Ca2PbBiO6 (R3)

This crystal was built from Ca2SnBiO6 (R3) by replacing Sn by Pb.

r2SCAN: meta-GGA DFT (VASP), gave the structure
PBEsol: plane-wave DFT (VASP), relaxed for itself
MACE-MPA-0: machine-learned potential, relaxed for itself
mTASK: meta-GGA DFT (VASP), at the r2SCAN geometry

Computing times, on virtual CPUs of a shared Intel Xeon server
Method | k-points | One run
r2SCAN (VASP) | 7×7×7 | 2.9 min on 6 CPUs
PBEsol (VASP) | 7×7×7 | 4 min on 2 CPUs
MS2 (VASP) | 7×7×7 | 6.5 min on 2 CPUs
mTASK (VASP) | 7×7×7 | 17 min on 4 CPUs
HSE06 (VASP) | 6×6×6 | 34 min on 16 CPUs
MACE-MPA-0 | n/a | under 1 s on 1 CPU
One run is the wall time to compute the 10-atom cell from scratch, at fixed geometry with those k-points, plus any analysis of its bands, orbitals and charges, which differs between methods. HSE06 (VASP) takes its exact exchange from every second k-point along each axis.

Optical values are for the mean permittivity over polarisations, from direct transitions, broadened by 0.1 eV or more, and lack excitons, local fields and phonons. They have a k-mesh of their own (10×10×10), which can leave them a few per cent off. Free electrons have Gaussian fillings of 0.2 eV here, and an assumed damping of 0.1 eV. In tests on transparent crystals, the index at 589 nm was typically 11% too high in PBEsol and 6% too high in r2SCAN. In tests on known metals, the reflectance of orange or red light was typically 5 points off, but up to 30 in coloured ones such as copper and gold. In tests on known crystals, the index and extinction at 193 nm were typically 0.1 off, and at times 0.6. mTASK is a more strongly nonlocal form of the meta-GGA TASK, made for the gaps of low-dimensional materials.

The crystal is trigonal (R3). Its primitive cell in extended XYZ format, in Å:
10
Lattice="2.9076 1.6787 5.0114 -2.9076 1.6787 5.0114 0 -3.3574 5.0114" pbc="T T T"
O -1.004 1.988 8.239
O 2.224 -0.125 8.239
O -1.22 -1.864 8.239
O 1.014 -1.368 5.729
O -1.692 -0.194 5.729
O 0.678 1.562 5.729
Ca 0 0 15.025
Ca 0 0 7.507
Pb 0 0 4.224
Bi 0 0 11.751

Formation energy (eV/atom): r2SCAN gives −1.981, PBEsol gives −1.887, MACE-MPA-0 gives −1.958
Volume per atom (Å³): r2SCAN gives 14.68, PBEsol gives 14.54, MACE-MPA-0 gives 15.00
Reflectance at 589 nm (%): r2SCAN gives 16.5, PBEsol gives 22.0, mTASK gives 9.1
Refractive index at 589 nm: r2SCAN gives 2.30, PBEsol gives 2.50, mTASK gives 1.81
Extinction coefficient at 193 nm: r2SCAN gives 0.26, PBEsol gives 1.19, mTASK gives 0.85
Bulk modulus (GPa): MACE-MPA-0 gives 103

It has no band gap in r2SCAN, and the states at the Fermi level are mainly O p and Bi s. It has none in HSE06 either.

At 0 K, MACE-MPA-0 finds it unstable, with imaginary vibration in a supercell of 80 atoms (down to 60i cm⁻¹).